Relaxed structures: Ba2CoAgN

In Ba2CoAgN, a fraction x of the N atoms was replaced by C. Every composition used one cell of 10 atoms with 2 of these sites, and the atoms and the lattice relaxed.

Ba2CoAgN (P4/mmm), relaxed in TM (VASP):
{"group": "P4/mmm", "cell": {"a": 5.724, "c": 3.534}, "sites": [["Ag", "1c", 0.5, 0.5, 0], ["Ba", "2e", 0, 0.5, 0.5], ["Co", "1a", 0, 0, 0], ["N", "1b", 0, 0, 0.5]]}

Ba2CoAgN (P4/mmm), relaxed in HISS (our DFT code):
{"group": "P4/mmm", "cell": {"a": 5.808, "c": 3.498}, "sites": [["Ag", "1c", 0.5, 0.5, 0], ["Ba", "2e", 0, 0.5, 0.5], ["Co", "1a", 0, 0, 0], ["N", "1b", 0, 0, 0.5]]}

Ba2CoAgN (P4/mmm), relaxed in AM05 (SIESTA):
{"group": "P4/mmm", "cell": {"a": 5.706, "c": 3.527}, "sites": [["Ag", "1c", 0.5, 0.5, 0], ["Ba", "2e", 0, 0.5, 0.5], ["Co", "1a", 0, 0, 0], ["N", "1b", 0, 0, 0.5]]}

Ba4Co2Ag2CN (I4/mmm), relaxed in PBEsol (our DFT code):
{"group": "I4/mmm", "cell": {"a": 8.085, "c": 7.128}, "sites": [["Ag", "4d", 0, 0.5, 0.25], ["Ba", "8h", 0.2486, 0.2486, 0], ["C", "2b", 0, 0, 0.5], ["Co", "4e", 0, 0, 0.2508], ["N", "2a", 0, 0, 0]]}

Ba4Co2Ag2CN (I4/mmm), relaxed in TM (VASP):
{"group": "I4/mmm", "cell": {"a": 8.13, "c": 7.169}, "sites": [["Ag", "4d", 0, 0.5, 0.25], ["Ba", "8h", 0.2486, 0.2486, 0], ["C", "2b", 0, 0, 0.5], ["Co", "4e", 0, 0, 0.2511], ["N", "2a", 0, 0, 0]]}

Ba4Co2Ag2CN (I4/mmm), relaxed in HISS (our DFT code):
{"group": "I4/mmm", "cell": {"a": 8.228, "c": 7.127}, "sites": [["Ag", "4d", 0, 0.5, 0.25], ["Ba", "8h", 0.2499, 0.2499, 0.5], ["C", "2b", 0, 0, 0.5], ["Co", "4e", 0, 0, 0.2529], ["N", "2a", 0, 0, 0]]}

Ba4Co2Ag2CN (I4/mmm), relaxed in HSE06 (our DFT code):
{"group": "I4/mmm", "cell": {"a": 8.228, "c": 7.16}, "sites": [["Ag", "4d", 0, 0.5, 0.25], ["Ba", "8h", 0.2498, 0.2498, 0], ["C", "2b", 0, 0, 0.5], ["Co", "4e", 0, 0, 0.2525], ["N", "2a", 0, 0, 0]]}

Ba4Co2Ag2CN (I4/mmm), relaxed in AM05 (SIESTA):
{"group": "I4/mmm", "cell": {"a": 8.104, "c": 7.162}, "sites": [["Ag", "4d", 0, 0.5, 0.25], ["Ba", "8h", 0.2484, 0.2484, 0], ["C", "2b", 0, 0, 0.5], ["Co", "4e", 0, 0, 0.251], ["N", "2a", 0, 0, 0]]}

Ba2CoAgC (P4/mmm), relaxed in PBEsol (our DFT code):
{"group": "P4/mmm", "cell": {"a": 5.748, "c": 3.614}, "sites": [["Ag", "1c", 0.5, 0.5, 0], ["Ba", "2e", 0, 0.5, 0.5], ["C", "1b", 0, 0, 0.5], ["Co", "1a", 0, 0, 0]]}

Ba2CoAgC (P4/mmm), relaxed in HISS (our DFT code):
{"group": "P4/mmm", "cell": {"a": 5.869, "c": 3.611}, "sites": [["Ag", "1c", 0.5, 0.5, 0], ["Ba", "2e", 0, 0.5, 0.5], ["C", "1b", 0, 0, 0.5], ["Co", "1a", 0, 0, 0]]}
